Relaxed structures: TaW

Films of TaW with (100) faces were cut to different thicknesses. Each has the bulk's composition, and bare surfaces. Indices refer to the conventional cell of the ordered crystal (P2/m). On the cubic axes of the simpler crystal in which Ta and W aren't told apart, (100) is of the type {111}. The in-plane lattice was held at the bulk's, and all atoms relaxed.

TaW (P2/m), relaxed in PBE (VASP):
{"group": "P2/m", "cell": {"a": 2.826, "b": 4.584, "c": 7.909, "beta": 90.64}, "sites": [["Ta", "1e", 0.5, 0.5, 0], ["Ta", "2m", 0.1592, 0, 0.1727], ["W", "1g", 0.5, 0, 0.5], ["W", "2n", 0.1694, 0.5, 0.6611]]}

The (100) surface of TaW (P2/m), 3.8 Å film, relaxed in PBE (VASP):
8
Lattice="4.5841 0 0 0 7.9088 0 0 0 15.8261" pbc="T T F"
Ta 2.292 7.779 6.671
W 0 4.12 6.759
Ta 0 1.371 7.618
W 2.292 5.26 7.624
W 2.292 2.712 8.202
Ta 0 6.6 8.208
W 0 3.852 9.067
Ta 2.292 0.193 9.155

The (100) surface of TaW (P2/m), 6.6 Å film, relaxed in PBE (VASP):
14
Lattice="4.5841 0 0 0 7.9088 0 0 0 18.6523" pbc="T T F"
Ta 2.292 7.827 6.698
W 0 4.095 6.767
Ta 0 1.45 7.482
W 2.292 5.236 7.572
Ta 0 6.635 8.25
W 2.292 2.682 8.393
Ta 2.292 0.047 9.326
W 0 4.002 9.326
W 2.292 5.322 10.26
Ta 0 1.368 10.402
W 2.292 2.768 11.081
Ta 0 6.553 11.171
W 0 3.908 11.886
Ta 2.292 0.176 11.954

The (100) surface of TaW (P2/m), 9.4 Å film, relaxed in PBE (VASP):
20
Lattice="4.5841 0 0 0 7.9088 0 0 0 21.4784" pbc="T T F"
Ta 2.292 7.865 6.684
W 0 4.078 6.839
Ta 0 1.452 7.479
W 2.292 5.256 7.581
Ta 0 6.652 8.258
W 2.292 2.693 8.359
Ta 2.292 0.066 9.337
W 0 4.016 9.351
Ta 0 1.418 10.278
W 2.292 5.303 10.251
W 2.292 2.731 11.227
Ta 0 6.616 11.201
Ta 2.292 0.06 12.141
W 0 4.019 12.127
W 2.292 5.342 13.12
Ta 0 1.383 13.221
W 2.292 2.778 13.898
Ta 0 6.583 13.999
W 0 3.957 14.639
Ta 2.292 0.17 14.794
